Relaxed structures: Pt3Sb2

Films of Pt3Sb2 were cut with (010) or (110) faces. Each has the bulk's composition, and bare surfaces. The in-plane lattice was held at the bulk's, and all atoms relaxed.

Pt3Sb2 (Ibam), relaxed in r2SCAN+D3(BJ):
{"group": "Ibam", "cell": {"a": 6.495, "b": 10.955, "c": 5.333}, "sites": [["Pt", "4a", 0, 0, 0.25], ["Pt", "8j", 0.1291, 0.3903, 0], ["Sb", "8j", 0.2393, 0.1551, 0]]}

The (010) surface of Pt3Sb2 (Ibam), 11.0 Å film, relaxed in r2SCAN:
20
Lattice="5.362 0 0 0 6.5386 0 0 0 21.9413" pbc="T T F"
Sb 2.681 1.658 6.42
Sb 0 4.88 6.42
Pt 0 0.812 7.218
Pt 2.681 5.727 7.218
Pt 1.341 3.269 8.154
Pt 4.022 3.269 8.154
Pt 2.681 0.936 9.474
Pt 0 5.603 9.474
Sb 0 1.668 9.9
Sb 2.681 4.87 9.9
Sb 2.681 1.601 12.041
Sb 0 4.938 12.041
Pt 0 2.334 12.467
Pt 2.681 4.205 12.467
Pt 1.341 0 13.788
Pt 4.022 0 13.788
Pt 2.681 2.457 14.724
Pt 0 4.081 14.724
Sb 0 1.611 15.521
Sb 2.681 4.928 15.521

The (010) surface of Pt3Sb2 (Ibam), 11.0 Å film, relaxed in PBEsol:
20
Lattice="5.3274 0 0 0 6.4595 0 0 0 21.9413" pbc="T T F"
Sb 2.664 1.636 6.412
Sb 0 4.824 6.412
Pt 0 0.823 7.242
Pt 2.664 5.636 7.242
Pt 1.332 3.23 8.164
Pt 3.996 3.23 8.164
Pt 2.664 0.932 9.437
Pt 0 5.527 9.437
Sb 0 1.658 9.934
Sb 2.664 4.802 9.934
Sb 2.664 1.572 12.008
Sb 0 4.887 12.008
Pt 0 2.298 12.504
Pt 2.664 4.162 12.504
Pt 1.332 0 13.777
Pt 3.996 0 13.777
Pt 2.664 2.407 14.699
Pt 0 4.053 14.699
Sb 0 1.594 15.53
Sb 2.664 4.865 15.53

The (010) surface of Pt3Sb2 (Ibam), 11.0 Å film, relaxed in r2SCAN+D3(BJ):
20
Lattice="5.3333 0 0 0 6.4952 0 0 0 21.9413" pbc="T T F"
Sb 2.667 1.655 6.41
Sb 0 4.84 6.41
Pt 0 0.807 7.223
Pt 2.667 5.689 7.223
Pt 1.333 3.248 8.164
Pt 4 3.248 8.164
Pt 2.667 0.928 9.474
Pt 0 5.567 9.474
Sb 0 1.664 9.912
Sb 2.667 4.831 9.912
Sb 2.667 1.584 12.03
Sb 0 4.911 12.03
Pt 0 2.32 12.467
Pt 2.667 4.175 12.467
Pt 1.333 0 13.777
Pt 4 0 13.777
Pt 2.667 2.441 14.719
Pt 0 4.054 14.719
Sb 0 1.593 15.532
Sb 2.667 4.903 15.532

The (110) surface of Pt3Sb2 (Ibam), 11.1 Å film, relaxed in r2SCAN+D3(BJ):
20
Lattice="5.3333 0 0 -2.6666 6.3673 0 0 0 23.8889" pbc="T T F"
Sb 0 2.988 6.882
Pt 2.667 3.906 7.009
Pt 0 5.444 7.866
Sb 2.667 6.262 7.978
Pt 1.342 3.182 9.252
Pt 3.992 3.182 9.252
Sb 2.667 0.925 9.67
Pt 0 0.908 10.537
Sb 0 3.768 11.465
Pt 2.667 2.947 11.827
Pt 0 6.346 12.062
Sb 2.667 5.525 12.424
Pt 0 2.018 13.352
Sb 2.667 2.002 14.218
Pt -1.325 6.112 14.637
Pt 1.325 6.112 14.637
Sb 0 3.031 15.91
Pt 2.667 3.849 16.023
Pt 0 5.387 16.88
Sb 2.667 6.305 17.007
